Computed properties of Pt2Bi (P4/nmm)

This crystal was built from Pt2Sb (P4/nmm; itself made from Cu2Sb by substitution) by replacing Sb by Bi.

We optimised the atoms and lattice with plane-wave PBE in VASP, keeping the symmetry. For comparison we relaxed it with the machine-learned potential SevenNet-l3i5.

Computing times, on virtual CPUs of a shared server
Method | k-points | One run
PBE (VASP) | 10×10×6 | 2.3 min on 1 CPU
TPSS (VASP) | 10×10×6 | 4.5 min on 2 CPUs
SevenNet-l3i5 | n/a | under 1 s on 1 CPU
One run is the wall time to compute the 6-atom cell from scratch, at fixed geometry with those k-points, plus any analysis of its bands, orbitals and charges, which differs between methods.

A machine-learned potential finds that this structure, once disturbed, distorts and gains at least 7 meV per atom. The density of states is a broadened average over interpolated bands, and can be 20% or more from the value at the Fermi level itself.

Method | Formation energy (eV/atom) | Volume per atom (Å³) | Density of states at E_F (states/eV per atom)
PBE | −0.115 | 20.05 | 0.50
SevenNet-l3i5 | −0.140 | 20.19 | n/a

It has no band gap in PBE, and the states at the Fermi level are mainly Pt d.

At 0 K, SevenNet-l3i5 finds it unstable against strain.

Tetragonal, P4/nmm (No. 129, origin choice 1), with a = 4.016 Å, c = 7.460 Å
Bi 2c (0, 1/2, 0.345)
Pt 2a (0, 0, 0), 2c (1/2, 0, 0.260)